Relaxed structures: Ta8Mo

In Ta8Mo, every Ta atom was replaced by Zr or Hf. Each began in the structure of Ta8Mo, and the atoms and the lattice relaxed within its symmetry.

Ta8Mo (I4/mmm), relaxed in PBEsol (our DFT code):
{"group": "I4/mmm", "cell": {"a": 9.807, "c": 3.25}, "sites": [["Mo", "2a", 0, 0, 0], ["Ta", "8h", 0.163, 0.163, 0.5], ["Ta", "8i", 0, 0.3346, 0]]}

Ta8Mo (I4/mmm), relaxed in GAM (VASP):
{"group": "I4/mmm", "cell": {"a": 9.928, "c": 3.287}, "sites": [["Mo", "2a", 0, 0, 0], ["Ta", "8h", 0.163, 0.163, 0.5], ["Ta", "8i", 0, 0.3347, 0]]}

Ta8Mo (I4/mmm), relaxed in HSE06 (our DFT code):
{"group": "I4/mmm", "cell": {"a": 9.888, "c": 3.27}, "sites": [["Mo", "2a", 0, 0, 0], ["Ta", "8h", 0.1619, 0.1619, 0.5], ["Ta", "8i", 0, 0.3359, 0]]}

Zr8Mo (I4/mmm), unstable to distortion according to a learned potential, relaxed in GAM (VASP):
{"group": "I4/mmm", "cell": {"a": 10.84, "c": 3.456}, "sites": [["Mo", "2a", 0, 0, 0], ["Zr", "8h", 0.1536, 0.1536, 0.5], ["Zr", "8i", 0, 0.3335, 0]]}

Zr8Mo (I4/mmm), unstable to distortion according to a learned potential, relaxed in HSE06 (our DFT code):
{"group": "I4/mmm", "cell": {"a": 10.92, "c": 3.364}, "sites": [["Mo", "2a", 0, 0, 0], ["Zr", "8h", 0.1498, 0.1498, 0.5], ["Zr", "8i", 0, 0.3347, 0]]}

Hf8Mo (I4/mmm), unstable to distortion according to a learned potential, relaxed in GAM (VASP):
{"group": "I4/mmm", "cell": {"a": 10.689, "c": 3.449}, "sites": [["Hf", "8h", 0.1534, 0.1534, 0.5], ["Hf", "8i", 0, 0.3348, 0], ["Mo", "2a", 0, 0, 0]]}

Hf8Mo (I4/mmm), unstable to distortion according to a learned potential, relaxed in r2SCAN (our DFT code):
{"group": "I4/mmm", "cell": {"a": 10.675, "c": 3.391}, "sites": [["Hf", "8h", 0.1521, 0.1521, 0.5], ["Hf", "8i", 0, 0.3356, 0], ["Mo", "2a", 0, 0, 0]]}

Hf8Mo (I4/mmm), held on the lattice of Ta8Mo, relaxed in PBEsol (our DFT code):
{"group": "I4/mmm", "cell": {"a": 9.807, "c": 3.25}, "sites": [["Hf", "8h", 0.159, 0.159, 0.5], ["Hf", "8i", 0, 0.3348, 0], ["Mo", "2a", 0, 0, 0]]}

Hf8Mo (I4/mmm), held on the lattice of Ta8Mo, relaxed in GAM (VASP):
{"group": "I4/mmm", "cell": {"a": 9.928, "c": 3.287}, "sites": [["Hf", "8h", 0.1581, 0.1581, 0.5], ["Hf", "8i", 0, 0.3344, 0], ["Mo", "2a", 0, 0, 0]]}

Hf8Mo (I4/mmm), held on the lattice of Ta8Mo, relaxed in r2SCAN (our DFT code):
{"group": "I4/mmm", "cell": {"a": 9.881, "c": 3.269}, "sites": [["Hf", "8h", 0.1581, 0.1581, 0.5], ["Hf", "8i", 0, 0.3351, 0], ["Mo", "2a", 0, 0, 0]]}

Hf8Mo (I4/mmm), held on the lattice of Ta8Mo, relaxed in HSE06 (our DFT code):
{"group": "I4/mmm", "cell": {"a": 9.888, "c": 3.27}, "sites": [["Hf", "8h", 0.1567, 0.1567, 0.5], ["Hf", "8i", 0, 0.3353, 0], ["Mo", "2a", 0, 0, 0]]}
